Magnetic moments of Eu2TiNi3 (P-3)

The starting structure is that of NiTi (P-3), with the Ti on one of its sites replaced by Eu.

Method
VASP relaxed the atoms and the lattice in PBE+U, with PBE PAW potentials (Ti_pv, Ni_pv, Eu), a 520 eV cutoff, Gaussian smearing of 0.1 eV, U = 6 eV on Eu f and 4×4×4 k-points along the computed cell's own vectors. The spins are collinear and spin–orbit coupling is left out, so no moment has an orbital part. An atom's moment is the part within a sphere round it, so the atoms' moments needn't add up to the cell's. In a test, a search of spin orders like the one below ended with antiparallel spins for three in four known antiferromagnets, and with parallel ones for seven in eight ferromagnets.

Computing times, on virtual CPUs of a shared server
Method | k-points | Work | Runs | Total CPU time
PBE+U (VASP) | 4×4×4 | 1 cell of 18 atoms, relaxed | 7 | 76 h
A total includes any relaxation, mostly from another method's geometry, and further runs for band edges, spin states, other properties or references, whose cells and meshes can differ.

A machine-learned potential finds that the relaxed structure, once disturbed, distorts and gains about 13 meV per atom or more. The atoms moved far, or the cell changed much in shape, as it relaxed. So its bonds may not be those of the starting structure. The PBE+U formation energy is against the pure elements, each relaxed by the same method, and has no fitted corrections. In a test on known compounds, such values lay typically 0.05 eV per atom from measured enthalpies, and over 0.18 in one case of ten. It doesn't show whether the crystal is stable against other compounds.

Structure
The crystal is trigonal, P-3 (No. 147), with a = 7.401 Å, c = 7.837 Å. These and the sites are of the conventional cell, and the computed one has 18 atoms.

Element | Site | Position | Spin moment in PBE+U (μB)
Ti | 1a | 0, 0, 0 | 0.03
Ti | 2d | 2/3, 1/3, 0.0555 | 0.03
Ni | 1b | 0, 0, 1/2 | −0.20
Ni | 2d | 2/3, 1/3, 0.3690 | −0.12
Ni | 6g | 0.0029, 2/3, 0.0557 | −0.05
Eu | 6g | 0.0534, 0.3550, 0.3155 | 6.73

Results
Property | Method and value
Net spin moment of the 18-atom cell | PBE+U gives 42.55 μB
Formation energy | PBE+U gives −0.052 eV/atom
Volume | PBE+U gives 20.65 Å³ per atom

In PBE+U the state given has antiparallel spins that don't cancel, and no gap or one of under 0.1 eV. Its spins started with sizes of 1.5 μB on Ni and 7 μB on Eu. The crystal was first relaxed from a start with the spin of Eu opposed to those of the 3d metals, and two other patterns of signs were then tried at that geometry. The first state is the one given. The nearest other had antiparallel spins that cancel, and lay 8 meV per atom of Eu above it. So small a difference leaves the true order open. The relaxation kept the symmetry of the atoms and their starting spins. Any distortions of under 0.02 Å were then averaged out.